Ir5NiCu4 (P3m1)

Ir5NiCu4 was derived from Co5NiCu4 (P3m1; itself made from Co by substitution) by replacing Co by Ir.

We optimised the atoms and lattice with plane-wave PBEsol, keeping the symmetry. For comparison we relaxed it with the hybrid HSE06, the machine-learned potential SevenNet-0 and the hybrid HSEsol.

Computing times, on virtual CPUs of a shared AMD EPYC server
Method | k-points | One run
PBEsol | 15×15×2 | 93 s on 1 CPU
r2SCAN | 15×15×2 | 80 s on 1 CPU
HSEsol | 14×14×2 | 79 s on 12 CPUs
HSE06 | 14×14×2 | 70 s on 12 CPUs
SevenNet-0 | n/a | under 1 s on 1 CPU
One run is the wall time to compute the 10-atom cell from scratch, at fixed geometry with those k-points, plus any analysis of its bands, orbitals and charges, which differs between methods.

The properties listed below are for a state with no moment on Ni. HSE06 tends to make a metal's bands too wide and its moments too large, so a GGA is often nearer to measurement. HSEsol tends to make a metal's bands too wide and its moments too large, so a GGA is often nearer to measurement. HSEsol is HSE06's screened hybrid on PBEsol in place of PBE. The density of states is a broadened average over interpolated bands, and can be 20% or more from the value at the Fermi level itself.

The crystal is trigonal (P3m1). Its primitive cell in POSCAR format:
Ir5NiCu4
1.0
2.6559 0 0
-1.3279 2.3001 0
0 0 21.1483
Ir Ni Cu
5 1 4
Direct
0.3333 0.6667 0.2492
0.6667 0.3333 0.5456
0.6667 0.3333 0.7485
0.3333 0.6667 0.8535
0.6667 0.3333 0.9589
0.3333 0.6667 0.0548
0.6667 0.3333 0.1478
0.6667 0.3333 0.3505
0.3333 0.6667 0.4443
0.3333 0.6667 0.6469

At 0 K, SevenNet-0 finds no imaginary vibration at the zone centre. In PBEsol it is unstable against its elements.

Property | PBEsol | HSE06 | SevenNet-0 | HSEsol
Formation energy (eV/atom) | 0.118 | 0.141 | 0.089 | n/a
Volume per atom (Å³) | 12.92 | 13.12 | 13.37 | 12.78
Bulk modulus (GPa) | n/a | n/a | 225 | n/a
Density of states at E_F (states/eV per atom) | 1.09 | 0.69 | n/a | 0.68

It has no band gap in PBEsol, and the states at the Fermi level are mainly Ir d. It has none in HSEsol or HSE06 either.